Relaxed structures: GeSi4

In GeSi4, a fraction x of the Ge atoms was replaced by C. Every composition used one cell of 20 atoms with 4 of these sites, and the atoms and the lattice relaxed.

GeCSi8 (P1), relaxed in PBE (GPAW):
20
Lattice="-4.3456 -4.4115 1.8745 0.01 -0.0151 7.4858 -6.8005 4.3717 -1.8895" pbc="T T T"
Si -7.242 2.452 -0.312
Si -2.406 0.886 0.047
Si -9.361 1.316 -0.047
Si -7.418 -1.332 1.852
Si -1.139 0.379 1.908
Ge -6.196 2.117 1.874
Si -5.435 -0.094 2.127
Si -8.686 -0.873 3.696
Si -2.695 0.651 3.729
Si -9.227 1.379 3.72
Si -3.775 -2.296 3.796
C -4.396 -0.393 3.795
Si -7.244 2.556 3.997
Si -5.524 0.159 5.419
C -6.089 2.091 5.542
Si -7.435 -1.357 5.586
Si -1.287 0.336 5.605
Si -3.8 -2.68 7.41
Si -8.87 -1.055 7.474
Ge -4.362 -0.401 7.48

CSi4 (P1), relaxed in PBE (GPAW):
20
Lattice="-4.1909 -4.2262 1.7499 0.0013 0.0014 7.006 -6.5269 4.1619 -1.7519" pbc="T T T"
Si -2.582 0.626 0
Si -8.938 1.311 -0.002
Si -6.778 2.272 0
Si -7.122 -1.3 1.749
Si -5.21 0.103 1.751
Si -1.118 0.299 1.751
C -5.815 1.926 1.751
Si -3.75 -2.156 3.502
Si -8.585 -1.001 3.501
C -4.27 -0.3 3.502
Si -2.581 0.627 3.503
Si -8.937 1.312 3.501
Si -6.778 2.272 3.503
Si -7.122 -1.299 5.252
Si -5.21 0.104 5.254
Si -1.117 0.3 5.254
C -5.814 1.926 5.254
Si -3.749 -2.156 7.005
Si -8.584 -1 7.004
C -4.269 -0.3 7.005
